Relaxed structures: Ag2SeP

Hydrostatic pressure was applied to Ag2SeP. The atoms and the lattice relaxed at each pressure.

Ag2SeP (R-3m), at 2.5 GPa, relaxed in PBEsol (VASP):
{"group": "R-3m", "cell": {"a": 3.764, "c": 17.492}, "sites": [["Ag", "6c", 0, 0, 0.2572], ["P", "3a", 0, 0, 0], ["Se", "3b", 0, 0, 0.5]]}

Ag2SeP (R-3m), at 5 GPa, relaxed in PBEsol (VASP):
{"group": "R-3m", "cell": {"a": 3.745, "c": 17.302}, "sites": [["Ag", "6c", 0, 0, 0.2428], ["P", "3b", 0, 0, 0.5], ["Se", "3a", 0, 0, 0]]}

Ag2SeP (R-3m), at 7.5 GPa, relaxed in PBEsol (VASP):
{"group": "R-3m", "cell": {"a": 3.728, "c": 17.122}, "sites": [["Ag", "6c", 0, 0, 0.2573], ["P", "3a", 0, 0, 0], ["Se", "3b", 0, 0, 0.5]]}
